Relaxed structures: MgSe

In MgSe, one Se atom in 36 was replaced by Si, I or Bi. All runs used one cell of 72 atoms, in which the atoms and the lattice relaxed.

MgSe (P63mc), relaxed in r2SCAN0 (VASP):
{"group": "P6_3mc", "cell": {"a": 4.195, "c": 6.784}, "sites": [["Mg", "2b", "1/3", "2/3", 0], ["Se", "2b", "1/3", "2/3", 0.6216]]}

Si substituting for Se in MgSe (P63mc), 1 in 36, spin-polarized, relaxed in r2SCAN (our DFT code):
{"group": "P3m1", "cell": {"a": 12.698, "c": 13.617}, "sites": [["Mg", "1a", 0, 0, 0.4978], ["Mg", "1a", 0, 0, 0.9929], ["Mg", "1b", "1/3", "2/3", 0.5002], ["Mg", "1b", "1/3", "2/3", 0.9999], ["Mg", "1c", "2/3", "1/3", 0.0006], ["Mg", "1c", "2/3", "1/3", 0.4996], ["Mg", "3d", 0.1112, 0.2224, 0.7487], ["Mg", "3d", 0.1113, 0.5556, 0.7497], ["Mg", "3d", 0.1117, 0.5558, 0.2505], ["Mg", "3d", 0.1155, 0.231, 0.2498], ["Mg", "3d", 0.4444, 0.2222, 0.2501], ["Mg", "3d", 0.4448, 0.2224, 0.7499], ["Mg", "6e", 0.3337, 0.0002, 0.5002], ["Mg", "6e", 0.3341, 0.0003, 0.9996], ["Se", "1a", 0, 0, 0.6886], ["Se", "1b", "1/3", "2/3", 0.1896], ["Se", "1b", "1/3", "2/3", 0.6895], ["Se", "1c", "2/3", "1/3", 0.1901], ["Se", "1c", "2/3", "1/3", 0.6892], ["Se", "3d", 0.1113, 0.5556, 0.44], ["Se", "3d", 0.1115, 0.5557, 0.939], ["Se", "3d", 0.1117, 0.2234, 0.9389], ["Se", "3d", 0.1117, 0.2234, 0.4401], ["Se", "3d", 0.4444, 0.2222, 0.4397], ["Se", "3d", 0.4448, 0.2224, 0.9394], ["Se", "6e", 0.3337, 0.0003, 0.6897], ["Se", "6e", 0.3365, 0.0007, 0.1888], ["Si", "1a", 0, 0, 0.1959]]}

Si substituting for Se in MgSe (P63mc), 1 in 36, spin-polarized, relaxed in PBEsol (our DFT code):
{"group": "P3m1", "cell": {"a": 12.695, "c": 13.545}, "sites": [["Mg", "1a", 0, 0, 0.4968], ["Mg", "1a", 0, 0, 0.9941], ["Mg", "1b", "1/3", "2/3", 0.4998], ["Mg", "1b", "1/3", "2/3", 0.9996], ["Mg", "1c", "2/3", "1/3", 0.0005], ["Mg", "1c", "2/3", "1/3", 0.4991], ["Mg", "3d", 0.111, 0.222, 0.7485], ["Mg", "3d", 0.1113, 0.5557, 0.7493], ["Mg", "3d", 0.1117, 0.5559, 0.2503], ["Mg", "3d", 0.1155, 0.2311, 0.2489], ["Mg", "3d", 0.4444, 0.2222, 0.25], ["Mg", "3d", 0.4449, 0.2224, 0.7495], ["Mg", "6e", 0.3336, 0.0002, 0.5], ["Mg", "6e", 0.3342, 0.0004, 0.9991], ["Se", "1a", 0, 0, 0.6883], ["Se", "1b", "1/3", "2/3", 0.19], ["Se", "1b", "1/3", "2/3", 0.6898], ["Se", "1c", "2/3", "1/3", 0.1906], ["Se", "1c", "2/3", "1/3", 0.6894], ["Se", "3d", 0.1112, 0.5556, 0.4404], ["Se", "3d", 0.1115, 0.5558, 0.9393], ["Se", "3d", 0.1116, 0.2232, 0.9395], ["Se", "3d", 0.1117, 0.2235, 0.4401], ["Se", "3d", 0.4443, 0.2222, 0.4402], ["Se", "3d", 0.4449, 0.2224, 0.9397], ["Se", "6e", 0.3336, 0.0002, 0.6902], ["Se", "6e", 0.3367, 0.0009, 0.189], ["Si", "1a", 0, 0, 0.197]]}

Si substituting for Se in MgSe (P63mc), 1 in 36, spin-polarized, relaxed in r2SCAN0 (VASP):
{"group": "P3m1", "cell": {"a": 12.616, "c": 13.563}, "sites": [["Mg", "1a", 0, 0, 0.4987], ["Mg", "1a", 0, 0, 0.9915], ["Mg", "1b", "1/3", "2/3", 0.5002], ["Mg", "1b", "1/3", "2/3", 0], ["Mg", "1c", "2/3", "1/3", 0.0006], ["Mg", "1c", "2/3", "1/3", 0.4998], ["Mg", "3d", 0.1113, 0.5556, 0.7498], ["Mg", "3d", 0.1114, 0.2227, 0.7489], ["Mg", "3d", 0.1116, 0.5558, 0.2504], ["Mg", "3d", 0.1158, 0.2316, 0.2504], ["Mg", "3d", 0.4445, 0.2222, 0.2502], ["Mg", "3d", 0.4448, 0.2224, 0.75], ["Mg", "6e", 0.3338, 0.0002, 0.5003], ["Mg", "6e", 0.3341, 0.0003, 0.9998], ["Se", "1a", 0, 0, 0.689], ["Se", "1b", "1/3", "2/3", 0.1894], ["Se", "1b", "1/3", "2/3", 0.6893], ["Se", "1c", "2/3", "1/3", 0.1898], ["Se", "1c", "2/3", "1/3", 0.6892], ["Se", "3d", 0.1113, 0.5556, 0.4397], ["Se", "3d", 0.1114, 0.5557, 0.9389], ["Se", "3d", 0.1117, 0.2233, 0.4403], ["Se", "3d", 0.1118, 0.2237, 0.9387], ["Se", "3d", 0.4444, 0.2222, 0.4395], ["Se", "3d", 0.4447, 0.2223, 0.9393], ["Se", "6e", 0.3338, 0.0003, 0.6895], ["Se", "6e", 0.3364, 0.0007, 0.1888], ["Si", "1a", 0, 0, 0.1951]]}

I substituting for Se in MgSe (P63mc), 1 in 36, relaxed in r2SCAN (our DFT code):
{"group": "P3m1", "cell": {"a": 12.728, "c": 13.709}, "sites": [["I", "1a", 0, 0, 0.1855], ["Mg", "1a", 0, 0, 0.5044], ["Mg", "1a", 0, 0, 0.9657], ["Mg", "1b", "1/3", "2/3", 0.0001], ["Mg", "1b", "1/3", "2/3", 0.5], ["Mg", "1c", "2/3", "1/3", 0.0002], ["Mg", "1c", "2/3", "1/3", 0.5008], ["Mg", "3d", 0.1113, 0.5557, 0.2499], ["Mg", "3d", 0.1118, 0.5559, 0.75], ["Mg", "3d", 0.1129, 0.2257, 0.7477], ["Mg", "3d", 0.1246, 0.2492, 0.2588], ["Mg", "3d", 0.4452, 0.2226, 0.7502], ["Mg", "3d", 0.4463, 0.2231, 0.252], ["Mg", "6e", 0.3354, 0.0008, 0.9985], ["Mg", "6e", 0.3354, 0.0007, 0.5015], ["Se", "1a", 0, 0, 0.6939], ["Se", "1b", "1/3", "2/3", 0.1893], ["Se", "1b", "1/3", "2/3", 0.6887], ["Se", "1c", "2/3", "1/3", 0.1893], ["Se", "1c", "2/3", "1/3", 0.6894], ["Se", "3d", 0.1113, 0.2226, 0.4431], ["Se", "3d", 0.1113, 0.5557, 0.4386], ["Se", "3d", 0.1118, 0.5559, 0.939], ["Se", "3d", 0.1135, 0.2271, 0.9372], ["Se", "3d", 0.4446, 0.2223, 0.44], ["Se", "3d", 0.445, 0.2225, 0.9392], ["Se", "6e", 0.3348, 0.0007, 0.6896], ["Se", "6e", 0.3361, 0.0019, 0.1882]]}

I substituting for Se in MgSe (P63mc), 1 in 36, relaxed in PBEsol (our DFT code):
{"group": "P3m1", "cell": {"a": 12.72, "c": 13.642}, "sites": [["I", "1a", 0, 0, 0.1839], ["Mg", "1a", 0, 0, 0.5055], ["Mg", "1a", 0, 0, 0.962], ["Mg", "1b", "1/3", "2/3", 0.0001], ["Mg", "1b", "1/3", "2/3", 0.4996], ["Mg", "1c", "2/3", "1/3", 0.5006], ["Mg", "1c", "2/3", "1/3", 0], ["Mg", "3d", 0.1112, 0.5556, 0.2494], ["Mg", "3d", 0.1119, 0.556, 0.7499], ["Mg", "3d", 0.1133, 0.2265, 0.7475], ["Mg", "3d", 0.124, 0.2479, 0.2585], ["Mg", "3d", 0.4452, 0.2226, 0.7499], ["Mg", "3d", 0.4463, 0.2232, 0.252], ["Mg", "6e", 0.3354, 0.0006, 0.5011], ["Mg", "6e", 0.3355, 0.001, 0.9983], ["Se", "1a", 0, 0, 0.6959], ["Se", "1b", "1/3", "2/3", 0.1897], ["Se", "1b", "1/3", "2/3", 0.6889], ["Se", "1c", "2/3", "1/3", 0.1896], ["Se", "1c", "2/3", "1/3", 0.6897], ["Se", "3d", 0.1111, 0.2221, 0.4438], ["Se", "3d", 0.1115, 0.5557, 0.4386], ["Se", "3d", 0.1119, 0.556, 0.9393], ["Se", "3d", 0.1139, 0.2278, 0.9375], ["Se", "3d", 0.4445, 0.2223, 0.4405], ["Se", "3d", 0.4451, 0.2225, 0.9394], ["Se", "6e", 0.335, 0.0008, 0.6898], ["Se", "6e", 0.3361, 0.0022, 0.1884]]}

I substituting for Se in MgSe (P63mc), 1 in 36, relaxed in HSE06 (VASP):
{"group": "P3m1", "cell": {"a": 12.727, "c": 13.69}, "sites": [["I", "1a", 0, 0, 0.1855], ["Mg", "1a", 0, 0, 0.5043], ["Mg", "1a", 0, 0, 0.9648], ["Mg", "1b", "1/3", "2/3", 0.0001], ["Mg", "1b", "1/3", "2/3", 0.5], ["Mg", "1c", "2/3", "1/3", 0.0001], ["Mg", "1c", "2/3", "1/3", 0.5008], ["Mg", "3d", 0.1113, 0.5557, 0.2499], ["Mg", "3d", 0.1118, 0.5559, 0.75], ["Mg", "3d", 0.1129, 0.2258, 0.7476], ["Mg", "3d", 0.1246, 0.2492, 0.2587], ["Mg", "3d", 0.4452, 0.2226, 0.7501], ["Mg", "3d", 0.4462, 0.2231, 0.252], ["Mg", "6e", 0.3354, 0.0009, 0.9984], ["Mg", "6e", 0.3355, 0.0007, 0.5014], ["Se", "1a", 0, 0, 0.6941], ["Se", "1b", "1/3", "2/3", 0.1894], ["Se", "1b", "1/3", "2/3", 0.6888], ["Se", "1c", "2/3", "1/3", 0.1895], ["Se", "1c", "2/3", "1/3", 0.6895], ["Se", "3d", 0.1113, 0.2226, 0.4432], ["Se", "3d", 0.1114, 0.5557, 0.4387], ["Se", "3d", 0.1118, 0.5559, 0.9391], ["Se", "3d", 0.1135, 0.2271, 0.9372], ["Se", "3d", 0.4445, 0.2223, 0.4401], ["Se", "3d", 0.445, 0.2225, 0.9393], ["Se", "6e", 0.3348, 0.0007, 0.6897], ["Se", "6e", 0.3361, 0.0019, 0.1883]]}

Bi substituting for Se in MgSe (P63mc), 1 in 36, spin-polarized, relaxed in r2SCAN (our DFT code):
{"group": "P3m1", "cell": {"a": 12.686, "c": 13.72}, "sites": [["Bi", "1a", 0, 0, 0.1786], ["Mg", "1a", 0, 0, 0.4977], ["Mg", "1a", 0, 0, 0.9751], ["Mg", "1b", "1/3", "2/3", 0.0006], ["Mg", "1b", "1/3", "2/3", 0.5012], ["Mg", "1c", "2/3", "1/3", 0.0016], ["Mg", "1c", "2/3", "1/3", 0.5005], ["Mg", "3d", 0.1113, 0.5557, 0.25], ["Mg", "3d", 0.1116, 0.5558, 0.7521], ["Mg", "3d", 0.1124, 0.2247, 0.7437], ["Mg", "3d", 0.1187, 0.2375, 0.2602], ["Mg", "3d", 0.4443, 0.2221, 0.2503], ["Mg", "3d", 0.4454, 0.2227, 0.752], ["Mg", "6e", 0.0007, 0.3326, 0.9995], ["Mg", "6e", 0.3368, 0.0014, 0.502], ["Se", "1a", 0, 0, 0.6874], ["Se", "1b", "1/3", "2/3", 0.1895], ["Se", "1b", "1/3", "2/3", 0.6898], ["Se", "1c", "2/3", "1/3", 0.19], ["Se", "1c", "2/3", "1/3", 0.6894], ["Se", "3d", 0.1111, 0.5555, 0.9403], ["Se", "3d", 0.1118, 0.5559, 0.4387], ["Se", "3d", 0.1131, 0.2262, 0.4466], ["Se", "3d", 0.1139, 0.2277, 0.9308], ["Se", "3d", 0.4445, 0.2223, 0.9405], ["Se", "3d", 0.4448, 0.2224, 0.4389], ["Se", "6e", 0.335, 0.0001, 0.1888], ["Se", "6e", 0.3365, 0.0017, 0.6894]]}

Bi substituting for Se in MgSe (P63mc), 1 in 36, spin-polarized, relaxed in PBEsol (our DFT code):
{"group": "P3m1", "cell": {"a": 12.675, "c": 13.664}, "sites": [["Bi", "1a", 0, 0, 0.1764], ["Mg", "1a", 0, 0, 0.4975], ["Mg", "1a", 0, 0, 0.9718], ["Mg", "1b", "1/3", "2/3", 0.0005], ["Mg", "1b", "1/3", "2/3", 0.5012], ["Mg", "1c", "2/3", "1/3", 0.0017], ["Mg", "1c", "2/3", "1/3", 0.5004], ["Mg", "3d", 0.1112, 0.5556, 0.2495], ["Mg", "3d", 0.1118, 0.5559, 0.7525], ["Mg", "3d", 0.1126, 0.2252, 0.7423], ["Mg", "3d", 0.1181, 0.2362, 0.2608], ["Mg", "3d", 0.4442, 0.2221, 0.25], ["Mg", "3d", 0.4456, 0.2228, 0.7521], ["Mg", "6e", 0.0007, 0.3323, 0.9995], ["Mg", "6e", 0.3374, 0.0017, 0.5018], ["Se", "1a", 0, 0, 0.6879], ["Se", "1b", "1/3", "2/3", 0.1897], ["Se", "1b", "1/3", "2/3", 0.6902], ["Se", "1c", "2/3", "1/3", 0.1904], ["Se", "1c", "2/3", "1/3", 0.6897], ["Se", "3d", 0.1109, 0.5555, 0.9411], ["Se", "3d", 0.1121, 0.556, 0.4385], ["Se", "3d", 0.1132, 0.2263, 0.4479], ["Se", "3d", 0.1141, 0.2283, 0.9301], ["Se", "3d", 0.4446, 0.2223, 0.941], ["Se", "3d", 0.4449, 0.2224, 0.4389], ["Se", "6e", 0.3345, 0.0001, 0.189], ["Se", "6e", 0.337, 0.0019, 0.6897]]}

Bi substituting for Se in MgSe (P63mc), 1 in 36, spin-polarized, relaxed in HSE06 (VASP):
{"group": "P3m1", "cell": {"a": 12.684, "c": 13.704}, "sites": [["Bi", "1a", 0, 0, 0.1781], ["Mg", "1a", 0, 0, 0.4978], ["Mg", "1a", 0, 0, 0.9742], ["Mg", "1b", "1/3", "2/3", 0.0006], ["Mg", "1b", "1/3", "2/3", 0.501], ["Mg", "1c", "2/3", "1/3", 0.0015], ["Mg", "1c", "2/3", "1/3", 0.5005], ["Mg", "3d", 0.1111, 0.5555, 0.2498], ["Mg", "3d", 0.1117, 0.5558, 0.7521], ["Mg", "3d", 0.1124, 0.2248, 0.7436], ["Mg", "3d", 0.119, 0.238, 0.2604], ["Mg", "3d", 0.4443, 0.2221, 0.2502], ["Mg", "3d", 0.4454, 0.2227, 0.7519], ["Mg", "6e", 0.0007, 0.3326, 0.9995], ["Mg", "6e", 0.3369, 0.0015, 0.5019], ["Se", "1a", 0, 0, 0.6877], ["Se", "1b", "1/3", "2/3", 0.1896], ["Se", "1b", "1/3", "2/3", 0.6898], ["Se", "1c", "2/3", "1/3", 0.19], ["Se", "1c", "2/3", "1/3", 0.6895], ["Se", "3d", 0.1111, 0.5556, 0.9404], ["Se", "3d", 0.1118, 0.5559, 0.4386], ["Se", "3d", 0.113, 0.2261, 0.4468], ["Se", "3d", 0.1139, 0.2278, 0.9309], ["Se", "3d", 0.4445, 0.2223, 0.9405], ["Se", "3d", 0.4448, 0.2224, 0.439], ["Se", "6e", 0.3349, 0.0001, 0.1889], ["Se", "6e", 0.3365, 0.0016, 0.6895]]}

Bi substituting for Se in MgSe (P63mc), 1 in 36, spin-polarized, relaxed in r2SCAN0 (VASP):
{"group": "P3m1", "cell": {"a": 12.605, "c": 13.663}, "sites": [["Bi", "1a", 0, 0, 0.1785], ["Mg", "1a", 0, 0, 0.4984], ["Mg", "1a", 0, 0, 0.9749], ["Mg", "1b", "1/3", "2/3", 0.0006], ["Mg", "1b", "1/3", "2/3", 0.5012], ["Mg", "1c", "2/3", "1/3", 0.0014], ["Mg", "1c", "2/3", "1/3", 0.5007], ["Mg", "3d", 0.1112, 0.5556, 0.2499], ["Mg", "3d", 0.1116, 0.5558, 0.7521], ["Mg", "3d", 0.1124, 0.2249, 0.7439], ["Mg", "3d", 0.1191, 0.2382, 0.2608], ["Mg", "3d", 0.4443, 0.2222, 0.2502], ["Mg", "3d", 0.4453, 0.2227, 0.752], ["Mg", "6e", 0.0008, 0.3326, 0.9998], ["Mg", "6e", 0.3369, 0.0015, 0.502], ["Se", "1a", 0, 0, 0.6878], ["Se", "1b", "1/3", "2/3", 0.1892], ["Se", "1b", "1/3", "2/3", 0.6896], ["Se", "1c", "2/3", "1/3", 0.1896], ["Se", "1c", "2/3", "1/3", 0.6893], ["Se", "3d", 0.111, 0.5555, 0.9402], ["Se", "3d", 0.1118, 0.5559, 0.4384], ["Se", "3d", 0.113, 0.226, 0.4466], ["Se", "3d", 0.1139, 0.2278, 0.9308], ["Se", "3d", 0.4444, 0.2222, 0.9403], ["Se", "3d", 0.4449, 0.2224, 0.4386], ["Se", "6e", 0, 0.3348, 0.1888], ["Se", "6e", 0.3364, 0.0016, 0.6891]]}
